Computed properties of Mg3Sc4Zr (P4/mmm)

Mg3Sc4Zr was modelled from Mg3Sc4Hf (P4/mmm) by replacing Hf by Zr.

How was it computed?
The geometry is from r2SCAN (our DFT code, 500 eV cutoff) under symmetry constraints. Single-point runs followed with the hybrid HSE06 (our DFT code). Values from PBEsol (our DFT code) follow a separate relaxation.

Computing times, on virtual CPUs of a shared AMD EPYC server
Method | k-points | One run
r2SCAN (our DFT code) | 11×11×2 | 61 s on 1 CPU
PBEsol (our DFT code) | 11×11×2 | 39 s on 1 CPU
MS-B86bl (VASP) | 11×11×2 | not given
r2SCAN+rVV10+SOC (our DFT code) | 11×11×2 | 64 s on 2 CPUs
HSE06 (our DFT code) | 9×9×2 | 42 s on 4 CPUs
HISS (our DFT code) | 9×9×2 | 69 s on 4 CPUs
One run is the wall time to compute the 8-atom cell from scratch, at fixed geometry with those k-points, plus any analysis of its bands, orbitals and charges, which differs between methods.

The resistivity is only the part that phonons cause in a perfect, ordered crystal, by the Boltzmann equation with harmonic phonons and no thermal expansion. In tests, half of 74 compounds measured 1.1 to 2 times r2SCAN's value, or 1.2 to 2.1 times PBEsol's, in part from their defects. A quarter measured more, carbides often several times as much, and a few about a third less than was computed. The mean over directions is the inverse of the mean conductivity, and is near a polycrystal's value. HSE06 tends to make a metal's bands too wide and its moments too large, so a GGA is often nearer to measurement. The density of states is a broadened average over interpolated bands, and can be 20% or more from the value at the Fermi level itself.

What does the calculation predict?
Formation energy (eV/atom): r2SCAN gives −0.043, PBEsol gives −0.028
Volume per atom (Å³): r2SCAN gives 23.60, PBEsol gives 22.83
Resistivity from phonons at 300 K (mean over directions), in μΩ cm: r2SCAN gives 51.6, PBEsol gives 50.4
Bulk modulus (GPa): PBEsol gives 55
Density of states at E_F (states/eV per atom): r2SCAN gives 0.99, HSE06 gives 0.64, PBEsol gives 1.21
Shear modulus (GPa): PBEsol gives 29

It has no band gap in r2SCAN, and the states at the Fermi level are mainly Sc d. It has none in HSE06 or HISS either.

What is known of its stability?
At 0 K, r2SCAN finds no imaginary vibration in a supercell of 256 atoms.

Where are the atoms?
The crystal is tetragonal, P4/mmm (No. 123), with a = 3.291 Å, c = 17.428 Å. Its sites are Mg 1c (1/2, 1/2, 0), 2h (1/2, 1/2, 0.2475); Sc 2g (0, 0, 0.1240), 2g (0, 0, 0.3754); Zr 1d (1/2, 1/2, 1/2).